Relaxed structures: Zr6PdSe2

In Zr6PdSe2, every Zr atom was replaced by Ti or Sn. Each began in the structure of Zr6PdSe2, and the atoms and the lattice relaxed within its symmetry.

Zr6PdSe2 (P-62m), relaxed in PBEsol (our DFT code):
{"group": "P-62m", "cell": {"a": 7.446, "c": 3.653}, "sites": [["Pd", "1a", 0, 0, 0], ["Se", "2d", "1/3", "2/3", 0.5], ["Zr", "3f", 0, 0.4165, 0], ["Zr", "3g", 0, 0.7427, 0.5]]}

Zr6PdSe2 (P-62m), relaxed in N12 (VASP):
{"group": "P-62m", "cell": {"a": 7.442, "c": 3.655}, "sites": [["Pd", "1a", 0, 0, 0], ["Se", "2d", "1/3", "2/3", 0.5], ["Zr", "3f", 0, 0.4184, 0], ["Zr", "3g", 0, 0.7413, 0.5]]}

Zr6PdSe2 (P-62m), relaxed in HSE06 (our DFT code):
{"group": "P-62m", "cell": {"a": 7.484, "c": 3.688}, "sites": [["Pd", "1a", 0, 0, 0], ["Se", "2d", "1/3", "2/3", 0.5], ["Zr", "3f", 0, 0.4173, 0], ["Zr", "3g", 0, 0.7441, 0.5]]}

Zr6PdSe2 (P-62m), relaxed in HSEsol (our DFT code):
{"group": "P-62m", "cell": {"a": 7.427, "c": 3.656}, "sites": [["Pd", "1a", 0, 0, 0], ["Se", "2d", "1/3", "2/3", 0.5], ["Zr", "3f", 0, 0.4174, 0], ["Zr", "3g", 0, 0.7438, 0.5]]}

Ti6PdSe2 (P-62m), relaxed in PBEsol (our DFT code):
{"group": "P-62m", "cell": {"a": 6.923, "c": 3.423}, "sites": [["Pd", "1a", 0, 0, 0], ["Se", "2d", "1/3", "2/3", 0.5], ["Ti", "3f", 0, 0.4161, 0], ["Ti", "3g", 0, 0.7384, 0.5]]}

Ti6PdSe2 (P-62m), relaxed in N12 (VASP):
{"group": "P-62m", "cell": {"a": 6.893, "c": 3.413}, "sites": [["Pd", "1a", 0, 0, 0], ["Se", "2d", "1/3", "2/3", 0.5], ["Ti", "3f", 0, 0.4185, 0], ["Ti", "3g", 0, 0.7359, 0.5]]}

Ti6PdSe2 (P-62m), relaxed in HSE06 (our DFT code):
{"group": "P-62m", "cell": {"a": 6.936, "c": 3.458}, "sites": [["Pd", "1a", 0, 0, 0], ["Se", "2d", "1/3", "2/3", 0.5], ["Ti", "3f", 0, 0.4188, 0], ["Ti", "3g", 0, 0.7387, 0.5]]}

Ti6PdSe2 (P-62m), relaxed in HSEsol (our DFT code):
{"group": "P-62m", "cell": {"a": 6.879, "c": 3.423}, "sites": [["Pd", "1a", 0, 0, 0], ["Se", "2d", "1/3", "2/3", 0.5], ["Ti", "3f", 0, 0.4186, 0], ["Ti", "3g", 0, 0.7386, 0.5]]}

Sn6PdSe2 (P-62m), unstable to distortion according to a learned potential, relaxed in PBEsol (our DFT code):
{"group": "P-62m", "cell": {"a": 7.785, "c": 4.198}, "sites": [["Pd", "1a", 0, 0, 0], ["Se", "2d", "1/3", "2/3", 0.5], ["Sn", "3f", 0, 0.3791, 0], ["Sn", "3g", 0, 0.7579, 0.5]]}

Sn6PdSe2 (P-62m), unstable to distortion according to a learned potential, relaxed in N12 (VASP):
{"group": "P-62m", "cell": {"a": 7.798, "c": 4.161}, "sites": [["Pd", "1a", 0, 0, 0], ["Se", "2d", "1/3", "2/3", 0.5], ["Sn", "3f", 0, 0.3829, 0], ["Sn", "3g", 0, 0.7564, 0.5]]}

Sn6PdSe2 (P-62m), unstable to distortion according to a learned potential, relaxed in HSE06 (our DFT code):
{"group": "P-62m", "cell": {"a": 7.839, "c": 4.267}, "sites": [["Pd", "1a", 0, 0, 0], ["Se", "2d", "1/3", "2/3", 0.5], ["Sn", "3f", 0, 0.3763, 0], ["Sn", "3g", 0, 0.759, 0.5]]}

Sn6PdSe2 (P-62m), unstable to distortion according to a learned potential, relaxed in HSEsol (our DFT code):
{"group": "P-62m", "cell": {"a": 7.758, "c": 4.208}, "sites": [["Pd", "1a", 0, 0, 0], ["Se", "2d", "1/3", "2/3", 0.5], ["Sn", "3f", 0, 0.3773, 0], ["Sn", "3g", 0, 0.7586, 0.5]]}

Ti6PdSe2 (P-62m), held on the lattice of Zr6PdSe2, relaxed in r2SCAN (our DFT code):
{"group": "P-62m", "cell": {"a": 7.524, "c": 3.696}, "sites": [["Pd", "1a", 0, 0, 0], ["Se", "2d", "1/3", "2/3", 0.5], ["Ti", "3f", 0, 0.4171, 0], ["Ti", "3g", 0, 0.7465, 0.5]]}

Ti6PdSe2 (P-62m), held on the lattice of Zr6PdSe2, relaxed in PBEsol (our DFT code):
{"group": "P-62m", "cell": {"a": 7.446, "c": 3.653}, "sites": [["Pd", "1a", 0, 0, 0], ["Se", "2d", "1/3", "2/3", 0.5], ["Ti", "3f", 0, 0.4152, 0], ["Ti", "3g", 0, 0.7454, 0.5]]}

Ti6PdSe2 (P-62m), held on the lattice of Zr6PdSe2, relaxed in N12 (VASP):
{"group": "P-62m", "cell": {"a": 7.442, "c": 3.655}, "sites": [["Pd", "1a", 0, 0, 0], ["Se", "2d", "1/3", "2/3", 0.5], ["Ti", "3f", 0, 0.4206, 0], ["Ti", "3g", 0, 0.7414, 0.5]]}

Ti6PdSe2 (P-62m), held on the lattice of Zr6PdSe2, relaxed in HSE06 (our DFT code):
{"group": "P-62m", "cell": {"a": 7.485, "c": 3.688}, "sites": [["Pd", "1a", 0, 0, 0], ["Se", "2d", "1/3", "2/3", 0.5], ["Ti", "3f", 0, 0.4225, 0], ["Ti", "3g", 0, 0.7425, 0.5]]}

Ti6PdSe2 (P-62m), held on the lattice of Zr6PdSe2, relaxed in HSEsol (our DFT code):
{"group": "P-62m", "cell": {"a": 7.426, "c": 3.657}, "sites": [["Pd", "1a", 0, 0, 0], ["Se", "2d", "1/3", "2/3", 0.5], ["Ti", "3f", 0, 0.4217, 0], ["Ti", "3g", 0, 0.7432, 0.5]]}
